Crystal record: LaAuSi (Pmmm)

LaAuSi was built from LaZnSi (Pmmm) by replacing Zn by Au.

Our DFT code relaxed the cell in r2SCAN, with our DFT code's soft PAW datasets, plane waves to 500 eV, Gaussian smearing of 0.1 eV. A copy was also relaxed with PBEsol (our DFT code).

Computing times, on virtual CPUs of a shared AMD EPYC server
Method | k-points | One run
r2SCAN (our DFT code) | 10×9×6 | 92 s on 1 CPU
PBEsol (our DFT code) | 10×9×6 | 66 s on 1 CPU
OFR2 (VASP) | 10×9×6 | not given
r2SCAN+D3(BJ) (VASP) | 10×9×6 | not given
HSE06 (our DFT code) | 8×7×5 | 82 s on 4 CPUs
One run is the wall time to compute the 6-atom cell from scratch, at fixed geometry with those k-points, plus any analysis of its bands, orbitals and charges, which differs between methods.

The plasma energy is the unscreened one, from the bands' slopes on the Fermi surface, which was sampled on a fine grid of its own, and not on the k-mesh. It is not the plasmon's energy, which is shifted by transitions between bands. Among metals that have been measured, Drude fits to optical data mostly come within 10% of such values for simple and noble metals. They are up to about 40% lower for transition metals and their compounds, and lower still for strongly correlated ones. The mean over directions is a root mean square. Spin-orbit coupling can matter with Au: in tests on metals with 5d elements, it lowered the plasma energy by 5% typically and 17% at most. The resistivity is only the part that phonons cause in a perfect, ordered crystal, by the Boltzmann equation with harmonic phonons and no thermal expansion. In tests, half of 74 compounds measured 1.1 to 2 times r2SCAN's value, or 1.2 to 2.1 times PBEsol's, in part from their defects. A quarter measured more, carbides often several times as much, and a few about a third less than was computed. Spin-orbit coupling is left out, and can matter with Au: in tests with Ta, W, Re, Ir and Pt, leaving it out put the resistivity 4 to 36% low. The mean over directions is the inverse of the mean conductivity, and is near a polycrystal's value.

The crystal is orthorhombic (Pmmm). Its primitive cell in POSCAR format:
LaAuSi
1.0
4.3563 0 0
0 4.2387 0
0 0 7.5787
Si Au La
2 2 2
Direct
0.5 0.5 0.1584
0.5 0.5 0.8416
0 0.5 0.3174
0 0.5 0.6826
0 0 0
0.5 0 0.5

Property | Method and value
Formation energy (eV/atom) | r2SCAN gives −0.921, PBEsol gives −0.865
Volume per atom (Å³) | r2SCAN gives 23.32, PBEsol gives 22.48
Resistivity from phonons at 300 K (mean over directions), in μΩ cm | r2SCAN gives 39.0, PBEsol gives 42.2
Drude plasma energy (mean over directions), in eV | r2SCAN gives 3.35, PBEsol gives 3.37

It has no band gap in r2SCAN. It has none in HSE06 either. LDA in the program GPAW has no result, as it didn't converge within the allowed steps.

At 0 K, r2SCAN finds no imaginary vibration in a supercell of 108 atoms.